Relaxed structures: Ga2Al2P3As

In Ga2Al2P3As, a fraction x of the Ga atoms was replaced by In. Every composition used one cell of 16 atoms with 4 of these sites, and the atoms and the lattice relaxed.

InGaAl2P3As (Pm), relaxed in PBEsol (VASP):
{"group": "Pm", "cell": {"a": 6.888, "b": 3.97, "c": 13.147, "beta": 99.84}, "sites": [["Al", "1a", 0.4947, 0, 0.4958], ["Al", "1a", 0.7478, 0, 0.252], ["Al", "1b", 0.2547, 0.5, 0.2507], ["Al", "1b", 0.9999, 0.5, 0.5019], ["As", "1b", 0.4208, 0.5, 0.8057], ["As", "1b", 0.9401, 0.5, 0.3142], ["Ga", "1a", 0.0065, 0, 0.0049], ["Ga", "1a", 0.2382, 0, 0.7436], ["In", "1b", 0.5008, 0.5, 0.005], ["In", "1b", 0.7571, 0.5, 0.7463], ["P", "1a", 0.1834, 0, 0.5601], ["P", "1a", 0.4359, 0, 0.3101], ["P", "1a", 0.7075, 0, 0.0699], ["P", "1a", 0.9548, 0, 0.8207], ["P", "1b", 0.1764, 0.5, 0.0685], ["P", "1b", 0.6813, 0.5, 0.5504]]}

In2Al2P3As (Pm), relaxed in PBEsol (VASP):
{"group": "Pm", "cell": {"a": 7.008, "b": 4.047, "c": 13.448, "beta": 100.02}, "sites": [["Al", "1a", 0.4985, 0, 0.4932], ["Al", "1a", 0.7454, 0, 0.255], ["Al", "1b", 0.2582, 0.5, 0.2557], ["Al", "1b", 0.9985, 0.5, 0.4964], ["As", "1b", 0.4385, 0.5, 0.8144], ["As", "1b", 0.9377, 0.5, 0.3119], ["In", "1a", 0.0025, 0, 0.0064], ["In", "1a", 0.2405, 0, 0.7394], ["In", "1b", 0.5028, 0.5, 0.0103], ["In", "1b", 0.7526, 0.5, 0.7409], ["P", "1a", 0.1828, 0, 0.5473], ["P", "1a", 0.4373, 0, 0.3124], ["P", "1a", 0.6932, 0, 0.0774], ["P", "1a", 0.9374, 0, 0.8139], ["P", "1b", 0.1916, 0.5, 0.0775], ["P", "1b", 0.6826, 0.5, 0.5478]]}
